Crystal record: WRu2Cu (Fm-3m)

WRu2Cu was built from WRh2Cu (I4/mmm) by replacing Rh by Ru.

Method
We optimised the atoms and lattice with plane-wave r2SCAN in our DFT code, keeping the symmetry. For comparison we relaxed it with PBEsol (our DFT code).

Computing times, on virtual CPUs of a shared Intel Xeon server
Method | k-points | One run
r2SCAN (our DFT code) | 14×14×14 | 50 s on 1 CPU
PBEsol (our DFT code) | 14×14×14 | 37 s on 1 CPU
r2SCAN+SOC (our DFT code) | 14×14×14 | 2 min on 2 CPUs
HSE06 (our DFT code) | 11×11×11 | 34 s on 8 CPUs
HSEsol (our DFT code) | 11×11×11 | 39 s on 8 CPUs
RPA@r2SCAN (VASP) | n/a | not given
One run is the wall time to compute the 4-atom cell from scratch, at fixed geometry with those k-points, plus any analysis of its bands, orbitals and charges, which differs between methods. The RPA's time for a cell covers about twenty starts of its program, on the primitive cell and several k-meshes, which count as one run.

The cell's proportions changed by 33% as it relaxed. A machine-learned potential finds that this structure, once disturbed, distorts and gains at least 11 meV per atom. The plasma energy is the unscreened one, from the bands' slopes on the Fermi surface, which was sampled on a fine grid of its own, and not on the k-mesh. It is not the plasmon's energy, which is shifted by transitions between bands. Among metals that have been measured, Drude fits to optical data mostly come within 10% of such values for simple and noble metals. They are up to about 40% lower for transition metals and their compounds, and lower still for strongly correlated ones. Spin-orbit coupling can matter with W: in tests on metals with 5d elements, it lowered the plasma energy by 5% typically and 17% at most. The product ρλ of resistivity and mean free path follows from the Fermi surface alone, which was sampled on a fine grid of its own, and not on the k-mesh. It assumes one mean free path λ for all electrons, and gives neither ρ nor λ by itself. The smaller it is, the less resistivity a thin film's or wire's surfaces add. As a guide to real films it is rough: among metals that have been measured, fits to resistivity against thickness match it for some, and are larger for most, at times tenfold. Spin-orbit coupling can matter with W: in tests on W and Pt, it raised ρλ by 10 to 25%.

Properties
Property | r2SCAN | PBEsol
Formation energy (eV/atom) | 0.061 | 0.101
Volume per atom (Å³) | 13.74 | 13.57
Drude plasma energy (mean over directions), in eV | 5.25 | 5.36
Resistivity times mean free path, ρλ (mean over directions), in 10⁻¹⁶ Ω m² | 6.5 | 6.2

It has no band gap in r2SCAN, and the states at the Fermi level are mainly Ru d. It has none in HSE06 or HSEsol either.

Stability
At 0 K, PBEsol finds no imaginary vibration at the zone centre, though the machine-learned potential PET-OMat-S finds it unstable, with imaginary vibration in a supercell of 32 atoms (down to 53i cm⁻¹). In r2SCAN it is unstable against its elements. The RPA's numerical error is about 5 meV per atom in a crystal with a clear gap and 15 in one without, or at times three times that, so it doesn't resolve smaller differences. In RPA@r2SCAN (VASP), at the r2SCAN geometry, this crystal's formation energy from the elements is 0.102 eV/atom.

Structure
The crystal is cubic (Fm-3m). Its primitive cell in fractional coordinates:
a, b, c = 4.268, 4.268, 4.268 Å; α, β, γ = 120°, 120°, 90°
Cu 0.5 0.5 0
Ru 0.75 0.25 0.5
Ru 0.25 0.75 0.5
W 0 0 0